Relaxed structures: InAlN2

Films of InAlN2 with (11-20) faces were cut to different thicknesses. Each has the bulk's composition, and bare surfaces. Indices refer to the conventional cell of the ordered crystal (R-3m). On the cubic axes of the simpler crystal in which Al and In aren't told apart, (11-20) is of the type {110}. The in-plane lattice was held at the bulk's, and all atoms relaxed.

The (11-20) surface of InAlN2 (R-3m), 4.6 Å film, relaxed in PBEsol:
12
Lattice="5.3894 0 0 -1.7545 5.0288 0 0 0 16.075" pbc="T T F"
In -0.877 2.514 6.337
N 1.124 1.247 6.594
N 2.511 3.782 6.594
Al 2.695 0 6.732
In 0 0 8.038
N 3.453 1.289 8.038
Al 1.817 2.514 8.038
N 0.182 3.739 8.038
Al 2.695 0 9.343
N 1.124 1.247 9.481
N 2.511 3.782 9.481
In -0.877 2.514 9.738

The (11-20) surface of InAlN2 (R-3m), 6.2 Å film, relaxed in PBEsol:
16
Lattice="5.3894 0 0 -1.7545 5.0288 0 0 0 17.6125" pbc="T T F"
In -0.877 2.514 6.316
N 1.097 1.172 6.517
N 2.537 3.857 6.517
Al 2.695 0 6.835
Al 1.817 2.514 7.636
N 3.452 1.376 7.906
N 0.183 3.653 7.906
In 0 0 7.974
In -0.877 2.514 9.638
N 1.06 1.138 9.706
N 2.575 3.89 9.706
Al 2.695 0 9.976
Al 1.817 2.514 10.778
N 3.415 1.342 11.095
N 0.22 3.687 11.095
In 0 0 11.296

The (11-20) surface of InAlN2 (R-3m), 7.7 Å film, relaxed in PBEsol:
20
Lattice="5.3894 0 0 -1.7545 5.0288 0 0 0 19.15" pbc="T T F"
In -0.877 2.514 6.341
N 1.103 1.256 6.587
N 2.532 3.773 6.587
Al 2.695 0 6.784
In 0 0 7.959
N 3.447 1.268 8.012
Al 1.817 2.514 7.964
N 0.188 3.76 8.012
Al 2.695 0 9.575
N 1.082 1.279 9.575
In -0.877 2.514 9.575
N 2.552 3.749 9.575
N 3.447 1.268 11.138
N 0.188 3.76 11.138
In 0 0 11.191
Al 1.817 2.514 11.186
Al 2.695 0 12.366
N 1.103 1.256 12.563
N 2.532 3.773 12.563
In -0.877 2.514 12.809

The (11-20) surface of InAlN2 (R-3m), 9.2 Å film, relaxed in PBEsol:
24
Lattice="5.3894 0 0 -1.7545 5.0288 0 0 0 20.6875" pbc="T T F"
In -0.877 2.514 6.323
N 1.107 1.239 6.56
N 2.528 3.79 6.56
Al 2.695 0 6.8
In 0 0 7.927
Al 1.817 2.514 7.866
N 3.458 1.302 7.963
N 0.177 3.727 7.963
N 1.082 1.254 9.6
In -0.877 2.514 9.557
N 2.553 3.775 9.6
Al 2.695 0 9.726
Al 1.817 2.514 10.962
In 0 0 11.131
N 3.43 1.261 11.088
N 0.205 3.768 11.088
N 1.054 1.212 12.725
N 2.581 3.817 12.725
Al 2.695 0 12.821
In -0.877 2.514 12.76
Al 1.817 2.514 13.888
N 3.405 1.276 14.127
N 0.23 3.753 14.127
In 0 0 14.365
